MgScZr2C (P4/mmm)

The starting structure is a calculated one from the Alexandria database (agm001625955).

How was it computed?
We optimised the atoms and lattice with plane-wave r2SCAN in our DFT code, keeping the symmetry. For comparison we relaxed it with PBEsol (our DFT code).

Computing times, on virtual CPUs of a shared AMD EPYC server
Method | k-points | One run
r2SCAN (our DFT code) | 8×8×8 | 45 s on 1 CPU
PBEsol (our DFT code) | 8×8×8 | 32 s on 1 CPU
SCAN (GPAW) | 8×8×8 | not given
MS-B86bl (VASP) | 8×8×8 | not given
HSE06 (our DFT code) | 7×7×7 | 29 s on 4 CPUs
One run is the wall time to compute the 5-atom cell from scratch, at fixed geometry with those k-points, plus any analysis of its bands, orbitals and charges, which differs between methods.

The formation energy's elemental references include diamond-cubic C. The plasma energy is the unscreened one, from the bands' slopes on the Fermi surface, which was sampled on a fine grid of its own, and not on the k-mesh. It is not the plasmon's energy, which is shifted by transitions between bands. Among metals that have been measured, Drude fits to optical data mostly come within 10% of such values for simple and noble metals. They are up to about 40% lower for transition metals and their compounds, and lower still for strongly correlated ones. The mean over directions is a root mean square. The resistivity is only the part that phonons cause in a perfect, ordered crystal, by the Boltzmann equation with harmonic phonons and no thermal expansion. In tests, half of 74 compounds measured 1.1 to 2 times r2SCAN's value, or 1.2 to 2.1 times PBEsol's, in part from their defects. A quarter measured more, carbides often several times as much, and a few about a third less than was computed. The mean over directions is the inverse of the mean conductivity, and is near a polycrystal's value.

Where are the atoms?
The crystal is tetragonal (P4/mmm). Its primitive cell in fractional coordinates:
a, b, c = 4.607, 4.607, 4.573 Å; α, β, γ = 90°, 90°, 90°
C 0 0 0.5
Mg 0.5 0.5 0
Sc 0 0 0
Zr 0 0.5 0.5
Zr 0.5 0 0.5

What does the calculation predict?
Method | Formation energy (eV/atom) | Volume per atom (Å³) | Resistivity from phonons at 300 K (mean over directions), in μΩ cm | Drude plasma energy (mean over directions), in eV
r2SCAN | −0.440 | 19.41 | 37.7 | 3.09
PBEsol | −0.363 | 18.87 | 39.5 | 3.31

It has no band gap in r2SCAN, and the states at the Fermi level are mainly Zr d and Sc d. It has none in HSE06 either.

What is known of its stability?
At 0 K, r2SCAN finds no imaginary vibration in a supercell of 135 atoms.